Relaxed structures: Pb2Si3C5

One point defect at a time was put into Pb2Si3C5: C vacancy (site 2 of 3); C vacancy (site 3 of 3); Pb interstitial. The perfect cell has 30 atoms. Its lattice was held, and the atoms relaxed.

A neutral C vacancy (site 2 of 3) in Pb2Si3C5 (C2), 30-atom cell, relaxed in PBE (Quantum ESPRESSO):
29
Lattice="-5.2003 0 5.2896 5.2574 0 5.3466 -5.2289 7.1257 -0.0285" pbc="T T T"
C -1.931 1.388 1.333
Si -0.488 2.575 1.621
C 1.038 1.625 2.341
C -4.183 4.031 2.394
Si -2.499 4.888 2.554
Si -2.615 0.261 2.657
C -0.934 3.928 2.966
C -6.178 6.366 2.96
Si 0.392 0.422 3.641
Si -4.733 2.585 3.658
C -3.252 1.425 4
Pb 3.49 0.152 4.638
Pb -6.703 4.981 4.726
Pb -1.542 2.659 4.787
C 0.043 1.024 5.345
C -5.224 3.354 5.297
C -0.013 5.772 5.305
Pb -3.631 5.06 5.707
Pb -3.722 0.216 5.861
Pb 1.596 2.615 5.925
C -1.897 3.839 6.684
C -7.148 6.202 6.667
Si -0.428 0.235 7.019
Si -0.443 5.002 6.981
C -4.171 6.339 7.672
Si -2.532 2.659 7.97
C -0.919 1.625 8.237
Si -4.662 4.988 8.944
C -3.22 3.804 9.316

A neutral C vacancy (site 3 of 3) in Pb2Si3C5 (C2), 30-atom cell, relaxed in PBE (Quantum ESPRESSO):
29
Lattice="-5.2003 0 5.2896 5.2574 0 5.3466 -5.2289 7.1257 -0.0285" pbc="T T T"
C -1.904 1.445 1.355
Si -0.506 2.664 1.644
C 1.022 1.642 2.287
C -4.197 4.027 2.342
Si -2.6 0.268 2.645
Si -2.6 5.064 2.645
C -1.004 4.027 2.947
C -6.258 6.316 2.91
Si 0.456 0.254 3.44
Si -4.695 2.664 3.646
C -3.296 1.445 3.934
C -3.324 6.279 3.983
Pb -1.352 2.427 4.638
Pb -6.772 4.967 4.727
Pb 3.702 0.267 4.821
C -5.2 3.438 5.29
C 0.029 5.787 5.318
Pb -3.645 0.267 5.815
Pb -3.628 4.967 5.852
Pb 1.409 2.427 5.998
C -1.874 3.745 6.588
C -7.077 6.279 6.597
Si -0.447 4.95 6.956
Si -0.398 0.254 7.196
C -4.143 6.316 7.669
Si -2.572 2.647 7.963
C -0.965 1.642 8.349
Si -4.696 4.95 8.97
C -3.27 3.745 9.338

A neutral Pb interstitial in Pb2Si3C5 (C2), 30-atom cell, relaxed in PBE (Quantum ESPRESSO):
31
Lattice="-5.2003 0 5.2896 5.2574 0 5.3466 -5.2289 7.1257 -0.0285" pbc="T T T"
C -2.007 1.609 1.467
Si -0.438 2.653 1.662
C 1.021 1.688 2.306
Si -1.86 4.959 2.348
C -4.59 3.855 2.394
Si -2.704 0.37 2.695
C -6.366 6.475 2.846
C -3.312 4.189 2.931
C -0.52 3.973 2.996
Si 0.106 0.612 3.575
Si -4.844 2.54 3.701
Pb -3.352 6.2 3.968
C -3.348 1.417 4.072
Pb -6.58 5.04 4.586
Pb -1.76 2.889 4.664
Pb 3.956 0.403 5.012
C -0.126 1.249 5.309
C -5.251 3.379 5.316
C 0.136 5.806 5.451
Pb 1.47 2.709 5.885
Pb -3.531 0.234 5.979
Pb -3.812 4.918 6.254
C -6.895 6.259 6.429
C -1.973 3.823 6.709
Si -0.419 0.379 6.973
Si -0.583 5.033 6.986
C -4.24 6.497 7.791
Si -2.571 2.664 8.038
C -1.036 1.568 8.349
Si -4.51 5.093 9.093
C -3.106 3.891 9.37
